Relaxed structures: TaWSe4

In TaWSe4, every W atom was replaced by Mo or Sn. Each began in the structure of TaWSe4, and the atoms and the lattice relaxed within its symmetry.

TaWSe4 (P-6m2), relaxed in PBE+D3(BJ) (VASP):
{"group": "P-6m2", "cell": {"a": 3.353, "c": 12.693}, "sites": [["Se", "2h", "1/3", "2/3", 0.3655], ["Se", "2i", "2/3", "1/3", 0.1307], ["Ta", "1f", "2/3", "1/3", 0.5], ["W", "1c", "1/3", "2/3", 0]]}

TaWSe4 (P-6m2), relaxed in rev-vdW-DF2 (CP2K):
{"group": "P-6m2", "cell": {"a": 3.389, "c": 13.073}, "sites": [["Se", "2h", "1/3", "2/3", 0.3696], ["Se", "2i", "2/3", "1/3", 0.1271], ["Ta", "1f", "2/3", "1/3", 0.5], ["W", "1c", "1/3", "2/3", 0]]}

TaMoSe4 (P-6m2), relaxed in rev-vdW-DF2 (CP2K):
{"group": "P-6m2", "cell": {"a": 3.393, "c": 13.041}, "sites": [["Mo", "1c", "1/3", "2/3", 0], ["Se", "2h", "1/3", "2/3", 0.3694], ["Se", "2i", "2/3", "1/3", 0.1269], ["Ta", "1f", "2/3", "1/3", 0.5]]}

TaSnSe4 (P-6m2), relaxed in rVV10 (Quantum ESPRESSO):
{"group": "P-6m2", "cell": {"a": 3.657, "c": 12.672}, "sites": [["Se", "2h", "1/3", "2/3", 0.3708], ["Se", "2i", "2/3", "1/3", 0.1415], ["Sn", "1c", "1/3", "2/3", 0], ["Ta", "1f", "2/3", "1/3", 0.5]]}

TaSnSe4 (P-6m2), relaxed in r2SCAN+rVV10 (VASP):
{"group": "P-6m2", "cell": {"a": 3.595, "c": 12.825}, "sites": [["Se", "2h", "1/3", "2/3", 0.3737], ["Se", "2i", "2/3", "1/3", 0.1353], ["Sn", "1c", "1/3", "2/3", 0], ["Ta", "1f", "2/3", "1/3", 0.5]]}

TaSnSe4 (P-6m2), relaxed in rev-vdW-DF2 (CP2K):
{"group": "P-6m2", "cell": {"a": 3.632, "c": 12.639}, "sites": [["Se", "2h", "1/3", "2/3", 0.3715], ["Se", "2i", "2/3", "1/3", 0.1421], ["Sn", "1c", "1/3", "2/3", 0], ["Ta", "1f", "2/3", "1/3", 0.5]]}
